Crystal record: NbMoWPt2Si6 (Cm)

This crystal was derived from NbMo2Pt2Al6 (Cm; itself made from Mo3Al8 by substitution) by replacing Al by Si, then replacing 50% of the Mo by W in an ordered pattern.

How was it computed?
We optimised the atoms and lattice with plane-wave r2SCAN in our DFT code, keeping the symmetry. For comparison we relaxed it with the hybrid HSE06 (our DFT code), PBEsol (our DFT code) and the machine-learned potential PET-OMAD-S.

Computing times, on virtual CPUs of a shared AMD EPYC server
Method | k-points | One run
r2SCAN (our DFT code) | 10×10×3 | 2.7 min on 1 CPU
PBEsol (our DFT code) | 10×10×3 | 1.7 min on 1 CPU
OFR2 (VASP) | 10×10×3 | not given
r2SCAN+SOC (our DFT code) | 10×10×3 | 2.9 min on 2 CPUs
HSE06 (our DFT code) | 10×10×3 | 93 s on 8 CPUs
HSE12s (our DFT code) | 10×10×3 | 1.8 min on 8 CPUs
PET-OMAD-S | n/a | under 1 s on 1 CPU
One run is the wall time to compute the 11-atom cell from scratch, at fixed geometry with those k-points, plus any analysis of its bands, orbitals and charges, which differs between methods.

HSE06 tends to make a metal's bands too wide and its moments too large, so a GGA is often nearer to measurement. The density of states is a broadened average over interpolated bands, and can be 20% or more from the value at the Fermi level itself.

Where are the atoms?
The crystal is monoclinic (Cm). Its primitive cell in extended XYZ format, in Å:
11
Lattice="4.4195 -1.6615 -0.2032 4.4195 1.6615 -0.2032 -2.1765 0 10.9335" pbc="T T T"
Si 6.718 0 0.608
Si 0.59 0 9.87
Si 3.126 0 8.556
Si 1.316 0 2.369
Si 4.293 0 4.692
Si 1.604 0 5.948
Nb -1.87 0 10.897
W 6.696 0 3.799
Mo -0.87 0 6.628
Pt 3.94 0 2.287
Pt 5.594 0 7.915

What does the calculation predict?
Property | r2SCAN | HSE06 | PBEsol | PET-OMAD-S
Formation energy (eV/atom) | −0.283 | −0.352 | −0.393 | −0.413
Volume per atom (Å³) | 14.46 | 14.35 | 14.30 | 14.28
Bulk modulus (GPa) | 196 | n/a | 202 | 194
Density of states within 0.4 eV of E_F (states/eV per atom) | 0.43 | 0.34 | 0.47 | n/a
Shear modulus (GPa) | 73 | n/a | 75 | 74
Debye temperature from elasticity (K) | 377 | n/a | 381 | 377

It has no band gap in r2SCAN. It has none in HSE06 or HSE12s either.

What is known of its stability?
At 0 K, PBEsol finds no imaginary vibration at the zone centre, though PET-OMAD-S finds it unstable, with imaginary vibration in a supercell of 44 atoms (down to 62i cm⁻¹).